Orthorhombic VTeClBr from first principles

This crystal was built from VSClBr (Imm2; itself made from VOCl2 by substitution) by replacing S by Te.

Method
PBE+D3(BJ): plane-wave DFT (VASP), gave the structure
rSCAN: meta-GGA DFT (VASP), at the PBE+D3(BJ) geometry

Computing times, on virtual CPUs of a shared server
Method | k-points | One run
PBE+D3(BJ) (VASP) | 12×12×12 | 3 min on 12 CPUs
rSCAN (VASP) | 12×12×12 | 16 min on 8 CPUs
One run is the wall time to compute the 4-atom cell from scratch, at fixed geometry with those k-points, plus any analysis of its bands, orbitals and charges, which differs between methods.

The cell's proportions changed by 34% as it relaxed. A machine-learned potential finds that this structure, once disturbed, distorts and gains at least 64 meV per atom. The density of states is a broadened average over interpolated bands, and can be 20% or more from the value at the Fermi level itself. PBE+D3(BJ) often misses the gap of magnetic compounds like this one. The formation energy's elemental references include the Br2 molecule. The Fermi velocity is from interpolated bands, which at times puts it 10 to 20% too low. Bulk VTeClBr was computed with parallel spins. At its relaxed geometry under PBE+D3(BJ), one antiparallel start ends within 15 meV per magnetic atom, so the true order is left open.

Structure
The crystal is orthorhombic (Imm2). Its primitive cell in POSCAR format:
VTeClBr
1.0
-3.2605 0 0
0 5.4823 0
1.6303 -2.7411 -5.5507
Te Cl V Br
1 1 1 1
Direct
0.9967 0.9967 0.9934
0.3414 0.3414 0.6828
0.9956 0.4956 0.9912
0.6663 0.6663 0.3326

Properties
Property | PBE+D3(BJ) | rSCAN
Formation energy (eV/atom) | −0.713 | n/a
Spin moment per atom (μB) | 0.44 | 0.46
Volume per atom (Å³) | 24.81 | n/a
Density of states at E_F (states/eV per atom) | 0.54 | 0.47
Mean Fermi velocity (10⁵ m/s) | 2.6 | 2.9

It has no band gap in PBE+D3(BJ), and the states at the Fermi level are mainly V d.